Relaxed structures: TaNbO4

Biaxial strain was applied to TaNbO4 in the (100) plane. Positive strain is tensile. Indices refer to the conventional cell of the ordered crystal (P21/c). On the tetragonal axes of the simpler crystal in which Nb and Ta aren't told apart, (100) is of the type {101}. The atoms and the rest of the lattice relaxed, so that the only stress is the imposed one.

TaNbO4 (P21/c), +1.2% biaxial strain in the (100) plane, relaxed in r2SCAN (VASP):
{"group": "P2_1/c", "cell": {"a": 5.685, "b": 5.004, "c": 5.796, "beta": 119.78}, "sites": [["Nb", "2a", 0, 0, 0], ["O", "4e", 0.1436, 0.7102, 0.8597], ["O", "4e", 0.3644, 0.2146, 0.1506], ["Ta", "2d", 0.5, 0, 0.5]]}

TaNbO4 (P21/c), +1.2% biaxial strain in the (100) plane, relaxed in PBEsol (Quantum ESPRESSO):
{"group": "P2_1/c", "cell": {"a": 5.668, "b": 4.992, "c": 5.777, "beta": 119.98}, "sites": [["Nb", "2a", 0, 0, 0], ["O", "4e", 0.1433, 0.7096, 0.8578], ["O", "4e", 0.3632, 0.2131, 0.15], ["Ta", "2d", 0.5, 0, 0.5]]}

TaNbO4 (P21/c), +2.4% biaxial strain in the (100) plane, relaxed in r2SCAN (VASP):
{"group": "P2_1/c", "cell": {"a": 5.646, "b": 5.063, "c": 5.864, "beta": 120.2}, "sites": [["Nb", "2a", 0, 0, 0], ["O", "4e", 0.14, 0.7094, 0.8575], ["O", "4e", 0.3674, 0.2142, 0.1524], ["Ta", "2d", 0.5, 0, 0.5]]}

TaNbO4 (P21/c), +2.4% biaxial strain in the (100) plane, relaxed in PBEsol (Quantum ESPRESSO):
{"group": "P2_1/c", "cell": {"a": 5.627, "b": 5.052, "c": 5.846, "beta": 120.41}, "sites": [["Nb", "2a", 0, 0, 0], ["O", "4e", 0.1396, 0.7088, 0.8555], ["O", "4e", 0.3665, 0.2127, 0.1521], ["Ta", "2d", 0.5, 0, 0.5]]}

TaNbO4 (P21/c), +3.6% biaxial strain in the (100) plane, relaxed in r2SCAN (VASP):
{"group": "P2_1/c", "cell": {"a": 5.61, "b": 5.122, "c": 5.933, "beta": 120.63}, "sites": [["Nb", "2a", 0, 0, 0], ["O", "4e", 0.137, 0.7089, 0.8554], ["O", "4e", 0.37, 0.2139, 0.154], ["Ta", "2d", 0.5, 0, 0.5]]}

TaNbO4 (P21/c), +3.6% biaxial strain in the (100) plane, relaxed in PBEsol (Quantum ESPRESSO):
{"group": "P2_1/c", "cell": {"a": 5.591, "b": 5.111, "c": 5.914, "beta": 120.82}, "sites": [["Nb", "2a", 0, 0, 0], ["O", "4e", 0.1364, 0.7081, 0.8532], ["O", "4e", 0.3693, 0.2123, 0.154], ["Ta", "2d", 0.5, 0, 0.5]]}

TaNbO4 (P21/c), +3.6% biaxial strain in the (100) plane, other dimensions held, relaxed in r2SCAN (VASP):
{"group": "P2_1/c", "cell": {"a": 5.78, "b": 5.122, "c": 5.933, "beta": 120.24}, "sites": [["Nb", "2a", 0, 0, 0], ["O", "4e", 0.145, 0.7091, 0.8589], ["O", "4e", 0.3645, 0.214, 0.1522], ["Ta", "2d", 0.5, 0, 0.5]]}

TaNbO4 (P21/c), +3.6% biaxial strain in the (100) plane, other dimensions held, relaxed in PBEsol (Quantum ESPRESSO):
{"group": "P2_1/c", "cell": {"a": 5.761, "b": 5.111, "c": 5.914, "beta": 120.39}, "sites": [["Nb", "2a", 0, 0, 0], ["O", "4e", 0.1446, 0.708, 0.8566], ["O", "4e", 0.3632, 0.2121, 0.1519], ["Ta", "2d", 0.5, 0, 0.5]]}
